Computed properties of AuSn4Sb3 (Pmn21)

The starting structure is a calculated one from the Alexandria database (agm006082394).

How was it computed?
Structure relaxed by r2SCAN in our DFT code. Also run on that structure: the hybrid HSE06 (our DFT code). Relaxed separately: PBEsol (our DFT code).

Computing times, on virtual CPUs of a shared AMD EPYC server
Method | k-points | One run
r2SCAN (our DFT code) | 3×4×4 | 2.4 min on 2 CPUs
r2SCAN (VASP) | 3×4×4 | not given
PBEsol (our DFT code) | 3×4×4 | 3 min on 1 CPU
rMS-RPBEl (VASP) | 3×4×4 | not given
r2SCAN+SOC (our DFT code) | 3×4×4 | 2.4 min on 6 CPUs
HSE06 (our DFT code) | 3×4×4 | 2.1 min on 8 CPUs
One run is the wall time to compute the 16-atom cell from scratch, at fixed geometry with those k-points, plus any analysis of its bands, orbitals and charges, which differs between methods.

HSE06 tends to make a metal's bands too wide and its moments too large, so a GGA is often nearer to measurement. The density of states is a broadened average over interpolated bands, and can be 20% or more from the value at the Fermi level itself.

Where are the atoms?
The crystal is orthorhombic (Pmn21). Its primitive cell in POSCAR format:
AuSn4Sb3
1.0
9.2248 0 0
0 7.9926 0
0 0 7.5984
Sn Sb Au
8 6 2
Direct
0 0.8443 0.6533
0.5 0.1557 0.1533
0 0.1433 0.1229
0.5 0.8567 0.6229
0.2293 0.6773 0.1251
0.2707 0.3227 0.6251
0.7707 0.6773 0.1251
0.7293 0.3227 0.6251
0 0.1805 0.5045
0.5 0.8195 0.0045
0.2484 0.6654 0.5071
0.2516 0.3346 0.0071
0.7516 0.6654 0.5071
0.7484 0.3346 0.0071
0 0.834 0.0009
0.5 0.166 0.5009

What does the calculation predict?
Property | Method and value
Formation energy (eV/atom) | r2SCAN gives 0.018, PBEsol gives 0.050
Volume per atom (Å³) | r2SCAN gives 35.01, PBEsol gives 34.44
Bulk modulus (GPa) | PBEsol gives 42
Density of states within 0.4 eV of E_F (states/eV per atom) | r2SCAN gives 0.16, HSE06 gives 0.09, PBEsol gives 0.24
Shear modulus (GPa) | PBEsol gives 13
Debye temperature from elasticity (K) | PBEsol gives 148

It has no band gap in r2SCAN. It has none in HSE06 either.

What is known of its stability?
At 0 K, PBEsol finds no imaginary vibration at the zone centre.